Relaxed structures: InGaMgO4

Biaxial strain was applied to InGaMgO4 in the (0001) plane. Positive strain is tensile. The atoms and the rest of the lattice relaxed, so that the only stress is the imposed one.

InGaMgO4 (R3m), -3% biaxial strain in the (0001) plane, relaxed in PBEsol (VASP):
{"group": "R3m", "cell": {"a": 3.245, "c": 26.043}, "sites": [["Ga", "3a", 0, 0, 0.7876], ["In", "3a", 0, 0, 0.0025], ["Mg", "3a", 0, 0, 0.2173], ["O", "3a", 0, 0, 0.123], ["O", "3a", 0, 0, 0.2936], ["O", "3a", 0, 0, 0.7122], ["O", "3a", 0, 0, 0.8637]]}

InGaMgO4 (R3m), -1.5% biaxial strain in the (0001) plane, relaxed in PBEsol (VASP):
{"group": "R3m", "cell": {"a": 3.295, "c": 25.667}, "sites": [["Ga", "3a", 0, 0, 0.2124], ["In", "3a", 0, 0, 0.9978], ["Mg", "3a", 0, 0, 0.7837], ["O", "3a", 0, 0, 0.1356], ["O", "3a", 0, 0, 0.2881], ["O", "3a", 0, 0, 0.706], ["O", "3a", 0, 0, 0.8764]]}

InGaMgO4 (R3m), +1.5% biaxial strain in the (0001) plane, relaxed in PBEsol (VASP):
{"group": "R3m", "cell": {"a": 3.395, "c": 24.954}, "sites": [["Ga", "3a", 0, 0, 0.2123], ["In", "3a", 0, 0, 0.9983], ["Mg", "3a", 0, 0, 0.7852], ["O", "3a", 0, 0, 0.1344], ["O", "3a", 0, 0, 0.289], ["O", "3a", 0, 0, 0.7052], ["O", "3a", 0, 0, 0.8756]]}

InGaMgO4 (R3m), +3% biaxial strain in the (0001) plane, relaxed in PBEsol (VASP):
{"group": "R3m", "cell": {"a": 3.446, "c": 24.621}, "sites": [["Ga", "3a", 0, 0, 0.2123], ["In", "3a", 0, 0, 0.9984], ["Mg", "3a", 0, 0, 0.7858], ["O", "3a", 0, 0, 0.1338], ["O", "3a", 0, 0, 0.2895], ["O", "3a", 0, 0, 0.7047], ["O", "3a", 0, 0, 0.8755]]}

InGaMgO4 (R3m), +3% biaxial strain in the (0001) plane, other dimensions held, relaxed in PBEsol (VASP):
{"group": "R3m", "cell": {"a": 3.446, "c": 25.303}, "sites": [["Ga", "3a", 0, 0, 0.2124], ["In", "3a", 0, 0, 0.9979], ["Mg", "3a", 0, 0, 0.7855], ["O", "3a", 0, 0, 0.1351], ["O", "3a", 0, 0, 0.2889], ["O", "3a", 0, 0, 0.7047], ["O", "3a", 0, 0, 0.8756]]}
